Relaxed structures: TiZrN2

One point defect at a time was put into TiZrN2: Ti vacancy; H interstitial. The perfect cell has 32 atoms. Its lattice was held, and the atoms relaxed.

A neutral H interstitial in TiZrN2 (P4/mmm), 32-atom cell, relaxed in PBE (Quantum ESPRESSO):
{"group": "Fmm2", "cell": {"a": 12.592, "b": 12.592, "c": 8.88}, "sites": [["H", "4a", 0, 0, 0.7302], ["N", "8c", 0, 0.1233, 0.1235], ["N", "8c", 0, 0.14, 0.6193], ["N", "8d", 0.1244, 0, 0.3767], ["N", "8d", 0.1301, 0, 0.8854], ["N", "16e", 0.1247, 0.2487, 0.8744], ["N", "16e", 0.2484, 0.1246, 0.6264], ["Ti", "8d", 0.1234, 0, 0.1258], ["Ti", "8d", 0.1247, 0, 0.628], ["Ti", "16e", 0.1245, 0.2473, 0.1247], ["Zr", "8c", 0, 0.1232, 0.8719], ["Zr", "8c", 0, 0.1256, 0.3756], ["Zr", "16e", 0.2491, 0.1249, 0.3765]]}
